Trigonal Ru4Sn3Si from first principles

This crystal was built from Ru4Ge3Si (R3; itself made from RuGe by substitution) by replacing Ge by Sn.

We optimised the atoms and lattice with plane-wave PBE in VASP, keeping the symmetry. For comparison we relaxed it with the machine-learned potential PET-MAD-S 1.6.

Computing times, on virtual CPUs of a shared server
Method | k-points | One run
PBE (VASP) | 5×5×5 | 3.3 min on 1 CPU
PET-MAD-S 1.6 | n/a | under 1 s on 1 CPU
One run is the wall time to compute the 8-atom cell from scratch, at fixed geometry with those k-points, plus any analysis of its bands, orbitals and charges, which differs between methods.

Method | Formation energy (eV/atom) | Volume per atom (Å³) | Bulk modulus (GPa) | Highest TO phonon at Γ (cm⁻¹)
PBE | −0.105 | 16.60 | n/a | 344
PET-MAD-S 1.6 | −0.115 | 16.27 | 147 | 349

It has no band gap in PBE.

At 0 K, PBE finds no imaginary vibration at the zone centre.

The crystal is trigonal, R3 (No. 146, hexagonal axes), with a = 7.327 Å, c = 8.571 Å. Its sites are Si 3a (0, 0, 0.917); Sn 9b (0.0592, 0.6154, 0.034); Ru 9b (0.2475, 0.0179, 0.118), 3a (0, 0, 0.626).